Relaxed structures from a DFT study of O on P's site in InP (F-43m)

They can include metastable forms, forms that only their symmetry keeps from distorting, and reference structures, such as a clean host or a free molecule. Many lattices were held, and may come from another functional.

A supercell with the defect (32 In, 1 O and 31 P atoms, charge +1), relaxed in r2SCAN:
64
Lattice="0 11.8937 0 -11.8937 0 0 0 0 11.8937" pbc="T T T"
In -5.943 -0.001 0.001
In -2.979 2.972 0.002
In -5.972 5.921 0.003
In -0.001 5.95 0.002
In -8.922 8.915 0.001
In -2.95 8.944 0.003
In -11.775 0.119 0.121
In -9.041 2.853 0.12
O -10.406 1.488 1.486
P -4.459 1.488 1.486
P -7.489 4.405 1.495
P -1.43 4.405 1.476
P -10.406 7.435 1.486
P -4.459 7.435 1.485
P -7.488 10.464 1.476
P -1.43 10.464 1.495
In -9.041 0.119 2.855
In -11.775 2.853 2.855
In -2.979 -0.001 2.974
In -5.944 2.972 2.974
In -2.95 5.921 2.973
In -8.922 5.95 2.974
In -5.972 8.944 2.973
In -0.001 8.915 2.974
P -7.489 1.497 4.403
P -1.43 1.478 4.403
P -10.397 4.405 4.403
P -10.416 10.464 4.403
P -4.457 4.458 4.456
P -7.436 7.437 4.456
P -1.483 7.432 4.456
P -4.462 10.411 4.456
In -5.972 0.001 5.923
In -2.949 2.971 5.923
In -5.946 5.947 5.95
In 0.001 5.922 5.924
In -8.923 8.944 5.923
In -0.001 -0.001 5.953
In -8.922 2.972 5.953
In -2.977 8.917 5.95
P -10.406 1.488 7.433
P -4.459 1.488 7.432
P -7.436 4.458 7.435
P -1.482 4.458 7.43
P -10.406 7.435 7.432
P -4.46 7.434 7.433
P -7.436 10.411 7.43
P -1.483 10.411 7.435
In -8.922 -0.001 8.917
In -2.95 0.001 8.946
In -5.972 2.97 8.946
In -0.001 2.972 8.917
In -8.923 5.921 8.946
In -2.977 5.947 8.92
In -5.946 8.917 8.92
In 0.001 8.944 8.946
P -4.462 4.458 10.409
P -7.436 7.432 10.409
P -1.483 7.437 10.409
P -4.457 10.411 10.409
P -7.488 1.478 10.462
P -1.43 1.497 10.462
P -10.416 4.405 10.462
P -10.397 10.464 10.462

A supercell with the defect (108 In, 1 O and 107 P atoms, charge +1), relaxed in r2SCAN:
216
Lattice="0 17.8406 0 -17.8406 0 0 0 0 17.8406" pbc="T T T"
In -5.951 0.003 0.003
In -8.916 2.971 0.002
In -11.935 5.906 0
In -5.944 5.946 0.004
In -14.87 8.924 0.002
In -8.932 8.909 0.004
In -2.972 8.917 0.004
In -17.838 11.89 0.003
In -11.895 11.897 0.004
In -5.936 11.905 0.004
In -8.923 14.868 0.004
In -2.932 14.908 0
In -17.714 0.126 0.127
In -14.994 2.847 0.127
O -16.353 1.488 1.486
P -10.407 1.487 1.486
P -4.459 1.487 1.487
P -13.446 4.394 1.5
P -1.42 4.395 1.473
P -7.433 4.46 1.487
P -16.353 7.433 1.486
P -10.435 7.406 1.481
P -4.432 7.406 1.493
P -13.381 10.407 1.487
P -7.434 10.407 1.487
P -1.486 10.407 1.487
P -16.354 13.382 1.487
P -10.435 13.409 1.492
P -4.433 13.408 1.481
P -13.446 16.42 1.473
P -7.434 16.354 1.487
P -1.421 16.419 1.501
In -14.994 0.126 2.847
In -17.714 2.847 2.847
In -8.917 0.003 2.971
In -11.885 2.976 2.975
In -5.951 2.97 2.971
In -8.923 5.946 2.97
In -2.932 5.905 2.973
In -14.865 5.955 2.975
In -17.838 8.924 2.971
In -11.895 8.918 2.97
In -5.936 8.909 2.968
In -14.87 11.89 2.971
In -8.932 11.905 2.968
In -2.973 11.896 2.97
In -11.935 14.908 2.973
In -5.944 14.868 2.97
In -0.003 14.859 2.976
In -2.982 17.838 2.976
P -13.446 1.501 4.394
P -1.421 1.473 4.395
P -16.34 4.394 4.394
P -16.368 16.419 4.395
P -7.434 1.486 4.46
P -10.409 4.46 4.46
P -4.451 4.451 4.451
P -13.38 7.431 4.46
P -7.432 7.43 4.456
P -1.477 7.424 4.451
P -16.354 10.407 4.46
P -10.411 10.408 4.456
P -4.457 10.405 4.456
P -13.39 13.39 4.451
P -7.435 13.384 4.456
P -1.488 13.382 4.461
P -10.417 16.363 4.451
P -4.459 16.353 4.461
In -11.935 0 5.906
In -5.944 0.003 5.946
In -8.923 2.97 5.946
In -2.932 2.974 5.906
In -11.891 5.949 5.949
In -5.941 5.942 5.942
In 0 5.905 5.906
In -14.871 8.917 5.946
In -8.919 8.921 5.943
In -2.969 8.915 5.942
In -17.837 11.896 5.946
In -11.898 11.899 5.942
In -5.949 11.892 5.944
In -14.867 14.908 5.906
In -8.926 14.872 5.942
In -14.865 2.976 5.955
In -2.976 14.864 5.95
In -0.003 17.838 5.955
P -16.354 1.487 7.432
P -10.435 1.481 7.405
P -4.432 1.492 7.406
P -13.38 4.461 7.431
P -7.432 4.456 7.43
P -1.477 4.451 7.424
P -16.36 7.406 7.405
P -10.406 7.435 7.435
P -4.457 7.431 7.431
P -13.385 10.408 7.43
P -7.434 10.407 7.432
P -1.482 10.405 7.43
P -16.348 13.408 7.406
P -10.41 13.383 7.431
P -4.462 13.379 7.435
P -13.39 16.364 7.424
P -7.435 16.358 7.43
P -1.488 16.353 7.432
In -14.87 0.003 8.924
In -8.932 0.005 8.909
In -2.973 0.004 8.918
In -17.838 2.97 8.924
In -11.895 2.97 8.917
In -5.936 2.969 8.909
In -14.871 5.946 8.917
In -8.919 5.943 8.921
In -2.969 5.942 8.915
In -17.835 8.909 8.909
In -11.897 8.922 8.921
In -5.946 8.919 8.919
In -14.871 11.905 8.909
In -8.922 11.895 8.919
In -2.97 11.892 8.922
In -17.837 14.868 8.918
In -11.898 14.872 8.915
In -5.949 14.871 8.922
P -13.381 1.487 10.407
P -7.434 1.487 10.407
P -1.486 1.487 10.407
P -16.354 4.46 10.407
P -10.411 4.456 10.408
P -4.456 4.456 10.406
P -13.385 7.43 10.408
P -7.434 7.432 10.407
P -1.482 7.43 10.406
P -16.354 10.407 10.407
P -10.409 10.407 10.407
P -4.459 10.407 10.407
P -13.385 13.384 10.406
P -7.434 13.382 10.407
P -1.482 13.384 10.409
P -16.354 16.354 10.407
P -10.411 16.359 10.406
P -4.457 16.358 10.409
In -17.838 0.003 11.89
In -11.895 0.004 11.896
In -5.936 0.005 11.905
In -14.87 2.971 11.89
In -8.932 2.969 11.905
In -2.972 2.97 11.897
In -17.837 5.946 11.896
In -11.898 5.943 11.899
In -5.948 5.943 11.892
In -14.871 8.909 11.905
In -8.921 8.92 11.894
In -2.97 8.921 11.893
In -17.836 11.905 11.905
In -11.897 11.893 11.892
In -5.946 11.895 11.895
In -14.871 14.868 11.897
In -8.919 14.871 11.893
In -2.969 14.872 11.9
P -16.353 1.487 13.381
P -10.435 1.492 13.408
P -4.432 1.481 13.408
P -13.39 4.451 13.39
P -7.435 4.456 13.384
P -1.487 4.461 13.382
P -16.348 7.406 13.408
P -10.41 7.431 13.383
P -4.461 7.435 13.379
P -13.385 10.406 13.384
P -7.434 10.407 13.382
P -1.482 10.408 13.384
P -16.36 13.409 13.408
P -10.406 13.379 13.379
P -4.457 13.383 13.384
P -13.38 16.354 13.383
P -7.432 16.359 13.384
P -1.477 16.363 13.39
In -8.923 0.004 14.868
In -2.932 0 14.909
In -11.935 2.974 14.908
In -5.944 2.97 14.868
In -0.002 2.976 14.859
In -14.867 5.906 14.908
In -8.925 5.943 14.871
In -2.976 5.949 14.865
In -17.837 8.918 14.868
In -11.898 8.915 14.871
In -5.948 8.922 14.871
In -14.871 11.897 14.868
In -8.919 11.893 14.871
In -2.969 11.899 14.872
In -11.891 14.864 14.865
In -5.941 14.872 14.872
In 0 14.908 14.909
In -14.865 17.839 14.859
P -13.446 1.473 16.42
P -7.433 1.487 16.354
P -1.42 1.5 16.419
P -16.367 4.394 16.42
P -10.416 4.451 16.363
P -4.458 4.461 16.354
P -13.39 7.424 16.363
P -7.435 7.43 16.358
P -1.487 7.432 16.353
P -16.354 10.407 16.354
P -10.411 10.406 16.358
P -4.456 10.408 16.359
P -13.38 13.383 16.353
P -7.432 13.384 16.358
P -1.477 13.39 16.364
P -16.34 16.42 16.42
P -10.409 16.354 16.353
P -4.451 16.364 16.364
In -2.981 2.976 17.838
In -0.002 5.955 17.838
In -14.865 14.859 17.838
In -11.885 17.839 17.838

A supercell with the defect (32 In, 1 O and 31 P atoms, charge +1), relaxed in HSE06 with r2SCAN's correction to the forces for the k-mesh:
64
Lattice="0 11.8446 0 -11.8446 0 0 0 0 11.8446" pbc="T T T"
In -5.919 0 0.001
In -2.967 2.96 0.002
In -5.946 5.899 0.002
In 0 5.925 0.001
In -8.885 8.878 0.002
In -2.939 8.905 0.003
In -11.735 0.11 0.112
In -8.997 2.848 0.113
O -10.366 1.479 1.478
P -4.441 1.481 1.48
P -7.456 4.389 1.489
P -1.426 4.389 1.469
P -10.363 7.404 1.48
P -4.441 7.404 1.479
P -7.455 10.418 1.469
P -1.426 10.418 1.49
In -8.996 0.11 2.851
In -11.735 2.848 2.851
In -2.967 -0.001 2.962
In -5.919 2.961 2.961
In -8.884 5.926 2.961
In -2.939 5.899 2.961
In -5.946 8.905 2.961
In -0.001 8.878 2.962
P -7.456 1.492 4.387
P -1.427 1.471 4.388
P -10.353 4.389 4.387
P -4.438 4.439 4.437
P -7.406 7.407 4.437
P -1.476 7.401 4.438
P -10.374 10.418 4.388
P -4.443 10.368 4.438
In -5.946 0.001 5.9
In 0 0 5.928
In -8.885 2.96 5.928
In -2.939 2.96 5.901
In -5.921 5.924 5.925
In 0.001 5.899 5.9
In -8.886 8.905 5.901
In -2.964 8.881 5.926
P -10.363 1.481 7.403
P -4.441 1.482 7.402
P -7.405 4.439 7.404
P -1.476 4.44 7.399
P -10.363 7.404 7.402
P -4.441 7.404 7.403
P -7.405 10.369 7.399
P -1.476 10.368 7.405
In -8.884 0 8.88
In -2.939 0.001 8.907
In -5.946 2.959 8.907
In 0 2.96 8.88
In -8.885 5.899 8.907
In -2.963 5.923 8.883
In -5.921 8.882 8.883
In 0.001 8.905 8.907
P -7.455 1.472 10.416
P -1.426 1.492 10.417
P -10.372 4.389 10.417
P -4.443 4.439 10.367
P -7.405 7.402 10.366
P -1.476 7.407 10.367
P -10.353 10.418 10.417
P -4.438 10.369 10.367

A supercell with the defect (32 In, 1 O and 31 P atoms, charge +1), relaxed in PBEsol with r2SCAN's correction to the forces for the k-mesh:
64
Lattice="0 11.8636 0 -11.8636 0 0 0 0 11.8636" pbc="T T T"
In -5.929 0 0.001
In -2.972 2.965 0.001
In -5.957 5.907 0.003
In 0 5.935 0.001
In -8.899 8.892 0.001
In -2.942 8.922 0.003
In -11.743 0.121 0.123
In -9.021 2.842 0.123
O -10.379 1.484 1.482
P -4.448 1.484 1.482
P -7.469 4.395 1.49
P -1.427 4.394 1.472
P -10.38 7.416 1.482
P -4.448 7.416 1.482
P -7.469 10.437 1.473
P -1.427 10.437 1.491
In -9.02 0.12 2.846
In -11.744 2.843 2.846
In -2.972 -0.001 2.967
In -5.929 2.965 2.966
In -8.898 5.935 2.966
In -2.941 5.906 2.964
In -5.958 8.922 2.964
In -0.001 8.892 2.967
P -7.469 1.494 4.393
P -1.427 1.474 4.393
P -10.37 4.395 4.393
P -4.445 4.447 4.444
P -7.417 7.419 4.444
P -1.479 7.413 4.445
P -10.389 10.436 4.393
P -4.451 10.384 4.445
In -5.958 0.002 5.907
In -8.899 2.965 5.938
In -2.942 2.964 5.908
In -11.862 5.906 5.907
In -5.931 5.932 5.933
In -8.901 8.922 5.908
In -2.97 8.893 5.936
In -0.001 11.862 5.938
P -10.38 1.484 7.414
P -4.448 1.484 7.414
P -7.417 4.447 7.416
P -1.478 4.447 7.411
P -10.38 7.416 7.414
P -4.449 7.414 7.415
P -7.417 10.386 7.411
P -1.48 10.384 7.417
In -8.899 0 8.895
In -2.941 0.002 8.924
In -5.957 2.963 8.923
In 0 2.965 8.895
In -8.9 5.907 8.923
In -2.967 5.932 8.897
In -11.862 8.922 8.924
In -5.931 8.897 8.897
P -7.469 1.475 10.435
P -1.427 1.494 10.435
P -10.388 4.394 10.435
P -4.45 4.447 10.382
P -7.417 7.414 10.382
P -1.478 7.419 10.383
P -10.37 10.437 10.435
P -4.445 10.386 10.383
